Computed properties of K2Sn2CTe (P3m1)

The starting structure is that of KSnSb (P6_3mc), with Sb replaced by equal parts of C and Te in one ordered arrangement.

GPAW relaxed the cell in PBEsol, with GPAW's PBE PAW data sets, plane waves to 550 eV, Gaussian smearing of 0.1 eV. A copy was also relaxed with the machine-learned potential PET-OMat-S.

Computing times, on virtual CPUs of a shared server
Method | k-points | One run
PBEsol (GPAW) | 12×12×3 | 5.2 min on 2 CPUs
PET-OMat-S | n/a | under 1 s on 1 CPU
One run is the wall time to compute the 6-atom cell from scratch, at fixed geometry with those k-points, plus any analysis of its bands, orbitals and charges, which differs between methods.

The density of states is a broadened average over interpolated bands, and can be 20% or more from the value at the Fermi level itself. The formation energy's elemental references include diamond-cubic C.

Property | PBEsol | PET-OMat-S
Formation energy (eV/atom) | 0.248 | 0.240
Volume per atom (Å³) | 27.40 | 29.23
Bulk modulus (GPa) | 32 | 22
Density of states at E_F (states/eV per atom) | 0.77 | n/a
Shear modulus (GPa) | 19 | 15
Highest phonon at Γ (cm⁻¹) | 419 | 361

It has no band gap in PBEsol.

At 0 K, PBEsol finds no imaginary vibration at the zone centre. In PBEsol it is unstable against its elements.

The crystal is trigonal (P3m1). Its primitive cell in fractional coordinates:
a, b, c = 3.811, 3.811, 13.069 Å; α, β, γ = 90°, 90°, 120°
C 0.3333 0.6667 0.7035
K 0.3333 0.6667 0.9658
K 0.6667 0.3333 0.5485
Sn 0 0 0.32
Sn 0 0 0.7565
Te 0.6667 0.3333 0.1747